Relaxed structures: Zr2Ni

Hydrostatic pressure was applied to Zr2Ni. The atoms and the lattice relaxed at each pressure.

Zr2Ni (I4/mcm), relaxed in optB88-vdW (SIESTA):
{"group": "I4/mcm", "cell": {"a": 6.464, "c": 5.214}, "sites": [["Ni", "4a", 0, 0, 0.25], ["Zr", "8h", 0.1631, 0.3369, 0.5]]}

Zr2Ni (I4/mcm), at 2 GPa, relaxed in PBEsol (VASP):
{"group": "I4/mcm", "cell": {"a": 6.395, "c": 5.115}, "sites": [["Ni", "4a", 0, 0, 0.25], ["Zr", "8h", 0.1628, 0.3372, 0.5]]}

Zr2Ni (I4/mcm), at 4 GPa, relaxed in PBEsol (VASP):
{"group": "I4/mcm", "cell": {"a": 6.368, "c": 5.085}, "sites": [["Ni", "4a", 0, 0, 0.25], ["Zr", "8h", 0.1625, 0.3375, 0.5]]}

Zr2Ni (I4/mcm), at 6 GPa, relaxed in PBEsol (VASP):
{"group": "I4/mcm", "cell": {"a": 6.342, "c": 5.057}, "sites": [["Ni", "4a", 0, 0, 0.25], ["Zr", "8h", 0.1622, 0.3378, 0.5]]}

Zr2Ni (I4/mcm), at 6 GPa, relaxed in optB88-vdW (SIESTA):
{"group": "I4/mcm", "cell": {"a": 6.388, "c": 5.113}, "sites": [["Ni", "4a", 0, 0, 0.25], ["Zr", "8h", 0.1622, 0.3378, 0.5]]}
